Relaxed structures: PdBiSe

Films of PdBiSe with (001) faces were cut to different thicknesses. Each has the bulk's composition, and bare surfaces. The in-plane lattice was held at the bulk's, and all atoms relaxed.

The (001) surface of PdBiSe (P213), 6.4 Å film, relaxed in r2SCAN:
12
Lattice="6.4976 0 0 0 6.4976 0 0 0 17.9039" pbc="T T F"
Se 3.726 5.65 6.231
Bi 5.113 2.277 6.596
Pd 2.817 3.465 7.383
Se 0.28 4.138 7.884
Pd 5.391 6.425 7.924
Bi 2.484 0.786 8.059
Bi 4.014 4.035 9.845
Se 6.218 0.889 10.02
Pd 1.106 3.177 9.98
Pd 3.681 0.216 10.52
Bi 1.385 5.526 11.308
Se 2.772 2.401 11.673

The (001) surface of PdBiSe (P213), 6.4 Å film, relaxed in PBEsol:
12
Lattice="6.4222 0 0 0 6.4222 0 0 0 17.9039" pbc="T T F"
Se 3.682 5.6 6.354
Bi 4.94 2.222 6.615
Pd 2.726 3.462 7.514
Se 0.259 4.079 7.845
Pd 5.451 6.344 7.923
Bi 2.222 0.771 8.11
Bi 4.2 3.982 9.794
Pd 0.971 3.133 9.981
Se 6.163 0.868 10.059
Pd 3.696 0.251 10.39
Bi 1.482 5.433 11.289
Se 2.74 2.389 11.55

The (001) surface of PdBiSe (P213), 9.6 Å film, relaxed in r2SCAN:
18
Lattice="6.4976 0 0 0 6.4976 0 0 0 21.1155" pbc="T T F"
Bi 5.59 2.005 6.54
Se 4.105 5.377 6.637
Pd 3.237 3.077 7.402
Pd 6.345 6.14 7.613
Bi 2.427 0.565 8.012
Se 0.753 3.728 7.959
Se 5.692 0.781 9.833
Bi 4.084 4.084 9.782
Pd 0.074 3.159 10.489
Pd 3.323 0.09 10.627
Se 2.443 2.468 11.283
Bi 0.836 5.662 11.333
Bi 5.675 2.684 13.104
Se 4.002 6.018 13.157
Pd 3.096 3.606 13.502
Pd 6.486 0.172 13.713
Se 0.856 4.37 14.479
Bi 2.341 1.244 14.575

The (001) surface of PdBiSe (P213), 9.6 Å film, relaxed in PBEsol:
18
Lattice="6.4222 0 0 0 6.4222 0 0 0 21.1155" pbc="T T F"
Bi 5.497 1.894 6.578
Se 4.078 5.238 6.7
Pd 3.176 3 7.436
Pd 6.268 5.98 7.693
Se 0.753 3.626 7.982
Bi 2.385 0.512 8.061
Se 5.618 0.784 9.83
Bi 4.055 4.052 9.778
Pd 0.1 3.099 10.456
Pd 3.311 0.112 10.659
Se 2.407 2.427 11.285
Bi 0.844 5.581 11.337
Bi 5.596 2.699 13.055
Se 3.964 6.007 13.133
Pd 3.057 3.654 13.422
Pd 6.387 0.211 13.68
Se 0.867 4.395 14.415
Bi 2.285 1.317 14.538

The (001) surface of PdBiSe (P213), 12.8 Å film, relaxed in r2SCAN:
24
Lattice="6.4976 0 0 0 6.4976 0 0 0 24.3271" pbc="T T F"
Bi 5.513 2.203 6.497
Se 3.992 5.586 6.56
Pd 3.15 3.248 7.359
Pd 6.259 6.318 7.528
Se 0.664 3.916 7.931
Bi 2.358 0.73 8.014
Bi 4.063 4.185 9.747
Se 5.67 0.915 9.814
Pd 0.048 3.301 10.487
Pd 3.295 0.199 10.602
Se 2.46 2.595 11.353
Bi 0.807 5.791 11.351
Bi 5.69 2.542 12.976
Se 4.038 5.844 12.974
Pd 3.202 3.447 13.725
Pd 6.45 0.052 13.84
Se 0.828 4.164 14.513
Bi 2.434 0.936 14.58
Bi 4.14 3.979 16.313
Se 5.834 0.667 16.396
Pd 0.239 3.069 16.799
Pd 3.347 -0.001 16.968
Se 2.506 2.337 17.767
Bi 0.985 5.452 17.83

The (001) surface of PdBiSe (P213), 12.8 Å film, relaxed in PBEsol:
24
Lattice="6.4222 0 0 0 6.4222 0 0 0 24.3271" pbc="T T F"
Bi 5.419 2.134 6.549
Se 3.954 5.487 6.629
Pd 3.086 3.214 7.407
Pd 6.172 6.195 7.609
Se 0.661 3.854 7.977
Bi 2.308 0.717 8.078
Se 5.595 0.935 9.83
Bi 4.042 4.181 9.752
Pd 0.081 3.263 10.474
Pd 3.273 0.242 10.645
Se 2.426 2.579 11.365
Bi 0.809 5.731 11.381
Bi 5.613 2.52 12.946
Se 3.996 5.79 12.962
Pd 3.149 3.453 13.682
Pd 6.341 0.052 13.853
Se 0.827 4.146 14.497
Bi 2.38 0.97 14.575
Bi 4.114 3.928 16.249
Se 5.761 0.643 16.35
Pd 0.251 2.984 16.718
Pd 3.336 0.003 16.921
Se 2.468 2.276 17.698
Bi 1.004 5.345 17.778
